Relaxed structures: MoS2

In MoS2, one Mo atom in 18 was replaced by Na, Zn or Pd. All runs used one cell of 54 atoms, in which the atoms and the lattice relaxed.

Na substituting for Mo in MoS2 (P63/mmc), 1 in 18, spin-polarized, relaxed in r2SCAN+D3(BJ) (our DFT code):
{"group": "P-6m2", "cell": {"a": 9.598, "c": 12.234}, "sites": [["Mo", "1c", "1/3", "2/3", 0], ["Mo", "1e", "2/3", "1/3", 0], ["Mo", "3k", 0.111, 0.5555, 0.5], ["Mo", "3k", 0.1111, 0.2223, 0.5], ["Mo", "3k", 0.4445, 0.2222, 0.5], ["Mo", "6l", 0.0062, 0.3394, 0], ["Na", "1a", 0, 0, 0], ["S", "2g", 0, 0, 0.3738], ["S", "2h", "1/3", "2/3", 0.374], ["S", "2i", "2/3", "1/3", 0.3739], ["S", "6n", 0.1126, 0.5563, 0.1267], ["S", "6n", 0.1215, 0.2431, 0.1304], ["S", "6n", 0.4421, 0.2211, 0.1248], ["S", "12o", 0.3334, 0, 0.3739]]}

Na substituting for Mo in MoS2 (P63/mmc), 1 in 18, spin-polarized, relaxed in rVV10 (our DFT code):
{"group": "P-6m2", "cell": {"a": 9.736, "c": 12.321}, "sites": [["Mo", "1c", "1/3", "2/3", 0], ["Mo", "1e", "2/3", "1/3", 0], ["Mo", "3k", 0.111, 0.5555, 0.5], ["Mo", "3k", 0.1111, 0.2223, 0.5], ["Mo", "3k", 0.4445, 0.2222, 0.5], ["Mo", "6l", 0.0059, 0.339, 0], ["Na", "1a", 0, 0, 0], ["S", "2g", 0, 0, 0.3728], ["S", "2h", "1/3", "2/3", 0.3731], ["S", "2i", "2/3", "1/3", 0.3729], ["S", "6n", 0.1124, 0.5562, 0.1276], ["S", "6n", 0.1213, 0.2425, 0.1313], ["S", "6n", 0.4423, 0.2212, 0.1258], ["S", "12o", 0.3334, 0, 0.373]]}

Na substituting for Mo in MoS2 (P63/mmc), 1 in 18, spin-polarized, relaxed in r2SCAN+rVV10 (our DFT code):
{"group": "P-6m2", "cell": {"a": 9.61, "c": 12.317}, "sites": [["Mo", "1c", "1/3", "2/3", 0], ["Mo", "1e", "2/3", "1/3", 0], ["Mo", "3k", 0.111, 0.5555, 0.5], ["Mo", "3k", 0.1111, 0.2223, 0.5], ["Mo", "3k", 0.4445, 0.2222, 0.5], ["Mo", "6l", 0.0062, 0.3395, 0], ["Na", "1a", 0, 0, 0], ["S", "2g", 0, 0, 0.3745], ["S", "2h", "1/3", "2/3", 0.3747], ["S", "2i", "2/3", "1/3", 0.3746], ["S", "6n", 0.1126, 0.5563, 0.1261], ["S", "6n", 0.1216, 0.2432, 0.1297], ["S", "6n", 0.4422, 0.2211, 0.1241], ["S", "12o", 0.3334, 0, 0.3746]]}

Zn substituting for Mo in MoS2 (P63/mmc), 1 in 18, spin-polarized, relaxed in r2SCAN+D3(BJ) (our DFT code):
{"group": "P-6m2", "cell": {"a": 9.56, "c": 12.281}, "sites": [["Mo", "1c", "1/3", "2/3", 0], ["Mo", "1e", "2/3", "1/3", 0], ["Mo", "3k", 0.111, 0.5555, 0.5], ["Mo", "3k", 0.1111, 0.2223, 0.5], ["Mo", "3k", 0.4444, 0.2222, 0.5], ["Mo", "6l", 0.0035, 0.339, 0], ["S", "2g", 0, 0, 0.3739], ["S", "2h", "1/3", "2/3", 0.374], ["S", "2i", "2/3", "1/3", 0.374], ["S", "6n", 0.1123, 0.5562, 0.1269], ["S", "6n", 0.1167, 0.2334, 0.1275], ["S", "6n", 0.4428, 0.2214, 0.1254], ["S", "12o", 0.3334, 0, 0.374], ["Zn", "1a", 0, 0, 0]]}

Zn substituting for Mo in MoS2 (P63/mmc), 1 in 18, spin-polarized, relaxed in rVV10 (our DFT code):
{"group": "P-6m2", "cell": {"a": 9.7, "c": 12.358}, "sites": [["Mo", "1c", "1/3", "2/3", 0], ["Mo", "1e", "2/3", "1/3", 0], ["Mo", "3k", 0.111, 0.5555, 0.5], ["Mo", "3k", 0.1111, 0.2223, 0.5], ["Mo", "3k", 0.4444, 0.2222, 0.5], ["Mo", "6l", 0.0033, 0.3391, 0], ["S", "2g", 0, 0, 0.3729], ["S", "2h", "1/3", "2/3", 0.373], ["S", "2i", "2/3", "1/3", 0.373], ["S", "6n", 0.1123, 0.5562, 0.128], ["S", "6n", 0.1171, 0.2342, 0.1287], ["S", "6n", 0.4428, 0.2214, 0.1264], ["S", "12o", 0.3334, 0, 0.373], ["Zn", "1a", 0, 0, 0]]}

Zn substituting for Mo in MoS2 (P63/mmc), 1 in 18, spin-polarized, relaxed in r2SCAN+rVV10 (our DFT code):
{"group": "P-6m2", "cell": {"a": 9.573, "c": 12.364}, "sites": [["Mo", "1c", "1/3", "2/3", 0], ["Mo", "1e", "2/3", "1/3", 0], ["Mo", "3k", 0.111, 0.5555, 0.5], ["Mo", "3k", 0.1111, 0.2223, 0.5], ["Mo", "3k", 0.4444, 0.2222, 0.5], ["Mo", "6l", 0.0035, 0.3391, 0], ["S", "2g", 0, 0, 0.3746], ["S", "2h", "1/3", "2/3", 0.3747], ["S", "2i", "2/3", "1/3", 0.3747], ["S", "6n", 0.1123, 0.5562, 0.1262], ["S", "6n", 0.1167, 0.2335, 0.1269], ["S", "6n", 0.4428, 0.2214, 0.1247], ["S", "12o", 0.3334, 0, 0.3747], ["Zn", "1a", 0, 0, 0]]}

Pd substituting for Mo in MoS2 (P63/mmc), 1 in 18, relaxed in r2SCAN+D3(BJ) (our DFT code):
54
Lattice="9.5655 -0.0128 -0.0233 -4.7938 8.2776 0.0233 -0.0296 0.0171 12.3049" pbc="T T T"
S 1.751 0.829 1.38
S 4.819 0.899 1.482
S 3.186 3.69 1.497
S 6.402 3.653 1.541
S -1.57 6.414 1.505
S 1.578 6.439 1.509
S 4.762 6.42 1.497
S 7.959 0.88 1.576
S 0.017 3.705 1.6
Mo 3.201 1.814 2.984
Mo -3.171 7.358 3.007
Mo 6.328 1.784 3.093
Mo 1.643 4.645 3.083
Mo 4.791 4.583 3.054
Mo -1.582 4.665 3.116
Mo 3.164 7.278 3.083
Mo -0.009 7.355 3.072
Pd -0.461 2.106 3.256
S 1.517 0.964 4.441
S 4.716 0.905 4.606
S 3.194 3.65 4.588
S 6.368 3.673 4.62
S 4.801 6.433 4.588
S -1.626 6.5 4.629
S 7.825 0.825 4.696
S -0.002 3.848 4.72
S 1.577 6.439 4.656
S 3.164 1.848 7.671
S 6.351 1.845 7.665
S -0.022 1.852 7.678
S -1.623 4.614 7.689
S 1.571 4.609 7.684
S 4.757 4.603 7.672
S -3.219 7.373 7.694
S -0.031 7.368 7.689
S 3.159 7.36 7.684
Mo 1.576 0.93 9.224
Mo 4.762 0.927 9.216
Mo 7.952 0.922 9.206
Mo -0.023 3.689 9.23
Mo 3.167 3.684 9.224
Mo 6.355 3.68 9.216
Mo -1.622 6.449 9.239
Mo 1.567 6.445 9.233
Mo 4.758 6.44 9.224
S -0.016 1.849 10.776
S 3.173 1.845 10.769
S 6.362 1.84 10.761
S -1.613 4.607 10.785
S 1.573 4.603 10.777
S 4.765 4.598 10.769
S -3.212 7.366 10.792
S -0.025 7.364 10.785
S 3.165 7.36 10.777

Pd substituting for Mo in MoS2 (P63/mmc), 1 in 18, relaxed in rVV10 (our DFT code):
54
Lattice="9.7073 -0.0113 -0.0215 -4.8635 8.4011 0.0215 -0.0276 0.016 12.3825" pbc="T T T"
S 1.77 0.845 1.385
S 4.889 0.913 1.48
S 3.238 3.745 1.495
S 6.499 3.708 1.539
S -1.592 6.512 1.502
S 1.604 6.535 1.505
S 4.837 6.515 1.495
S 8.073 0.889 1.568
S 0.02 3.767 1.59
Mo 3.248 1.841 3.006
Mo -3.217 7.469 3.028
Mo 6.423 1.809 3.112
Mo -1.601 4.735 3.133
Mo 1.671 4.713 3.102
Mo 4.865 4.652 3.074
Mo 3.215 7.387 3.102
Mo -0.007 7.465 3.091
Pd -0.47 2.138 3.273
S 1.552 0.972 4.495
S 4.789 0.919 4.649
S 3.245 3.707 4.631
S 4.873 6.528 4.631
S 7.94 0.835 4.74
S 6.466 3.728 4.661
S 1.603 6.535 4.695
S -1.647 6.595 4.67
S 0.001 3.908 4.762
S -0.021 1.88 7.713
S 3.212 1.875 7.706
S 6.447 1.873 7.703
S -1.645 4.682 7.724
S 1.596 4.677 7.72
S 4.83 4.672 7.708
S -3.264 7.483 7.728
S -0.029 7.477 7.724
S 3.208 7.47 7.72
Mo 1.6 0.944 9.282
Mo 4.834 0.941 9.274
Mo 8.072 0.937 9.266
Mo -0.022 3.744 9.288
Mo 3.216 3.739 9.282
Mo 6.451 3.736 9.275
Mo -1.644 6.545 9.296
Mo 1.593 6.541 9.291
Mo 4.831 6.536 9.282
S 3.221 1.873 10.849
S 6.457 1.868 10.843
S 4.837 4.668 10.85
S -0.015 1.876 10.857
S -1.635 4.676 10.864
S 1.599 4.672 10.857
S -3.258 7.477 10.87
S -0.023 7.474 10.864
S 3.215 7.471 10.857

Pd substituting for Mo in MoS2 (P63/mmc), 1 in 18, relaxed in r2SCAN+rVV10 (our DFT code):
54
Lattice="9.578 -0.0125 -0.0236 -4.7998 8.2885 0.0236 -0.0298 0.0172 12.3928" pbc="T T T"
S 1.753 0.83 1.397
S 4.825 0.901 1.501
S 3.19 3.696 1.517
S -1.572 6.422 1.525
S 1.58 6.447 1.529
S 4.768 6.428 1.517
S 7.97 0.882 1.597
S 0.017 3.709 1.621
S 6.41 3.658 1.561
Mo 3.205 1.817 3.005
Mo -3.176 7.368 3.028
Mo 6.336 1.786 3.115
Mo 4.797 4.59 3.076
Mo -1.583 4.671 3.138
Mo 1.646 4.652 3.106
Mo 3.167 7.288 3.106
Mo -0.009 7.365 3.094
Pd -0.463 2.11 3.279
S 1.518 0.966 4.463
S 4.722 0.907 4.629
S 3.199 3.655 4.612
S 6.376 3.678 4.644
S 4.807 6.441 4.612
S 7.835 0.826 4.721
S -0.003 3.853 4.744
S 1.578 6.448 4.68
S -1.629 6.509 4.653
S 6.36 1.847 7.729
S -0.022 1.855 7.742
S 3.168 1.85 7.735
S 1.573 4.615 7.747
S 4.763 4.609 7.736
S 3.163 7.37 7.747
S -1.625 4.62 7.753
S -3.223 7.383 7.759
S -0.031 7.377 7.753
Mo 1.578 0.931 9.291
Mo 4.769 0.928 9.282
Mo 7.963 0.923 9.272
Mo -0.023 3.694 9.296
Mo 3.171 3.689 9.29
Mo 6.363 3.685 9.282
Mo 4.764 6.448 9.29
Mo -1.624 6.458 9.305
Mo 1.57 6.453 9.299
S 3.178 1.848 10.837
S 6.371 1.842 10.829
S -0.016 1.851 10.844
S 1.576 4.609 10.845
S 4.772 4.605 10.837
S 3.17 7.37 10.845
S -1.615 4.613 10.853
S -3.216 7.376 10.861
S -0.025 7.374 10.853

Pd substituting for Mo in MoS2 (P63/mmc), 1 in 18, relaxed in rev-vdW-DF2 (CP2K):
54
Lattice="9.6136 -0.0103 -0.0214 -4.8157 8.3204 0.0214 -0.0273 0.0158 12.3316" pbc="T T T"
S 1.746 0.841 1.377
S 4.84 0.906 1.467
S 3.209 3.71 1.482
S 6.437 3.673 1.524
S -1.579 6.45 1.489
S 1.588 6.473 1.493
S 4.791 6.451 1.482
S 8 0.884 1.553
S 0.021 3.725 1.575
Mo 3.217 1.828 2.998
Mo -3.188 7.395 3.02
Mo 6.364 1.793 3.099
Mo 4.819 4.607 3.063
Mo -1.585 4.687 3.12
Mo 1.656 4.667 3.091
Mo 3.186 7.317 3.091
Mo -0.008 7.395 3.08
Pd -0.457 2.113 3.257
S 1.525 0.969 4.482
S 4.744 0.912 4.64
S 3.216 3.672 4.624
S 4.827 6.463 4.624
S 7.869 0.829 4.728
S 6.406 3.691 4.651
S 0.002 3.865 4.749
S -1.632 6.531 4.661
S 1.586 6.474 4.686
S -0.021 1.862 7.671
S 3.181 1.858 7.665
S 6.385 1.856 7.661
S -1.628 4.638 7.682
S 1.581 4.633 7.678
S 4.783 4.628 7.667
S -3.232 7.411 7.686
S -0.028 7.406 7.682
S 3.178 7.399 7.678
Mo 1.585 0.935 9.242
Mo 4.787 0.932 9.235
Mo 7.994 0.928 9.226
Mo -0.021 3.708 9.248
Mo 3.185 3.703 9.242
Mo 6.389 3.701 9.235
Mo 4.785 6.474 9.242
Mo -1.628 6.483 9.256
Mo 1.578 6.479 9.251
S -0.015 1.858 10.819
S 3.19 1.855 10.812
S 6.395 1.851 10.805
S -1.619 4.631 10.827
S 1.584 4.627 10.82
S 4.791 4.623 10.813
S -3.225 7.405 10.834
S -0.023 7.403 10.827
S 3.184 7.4 10.82
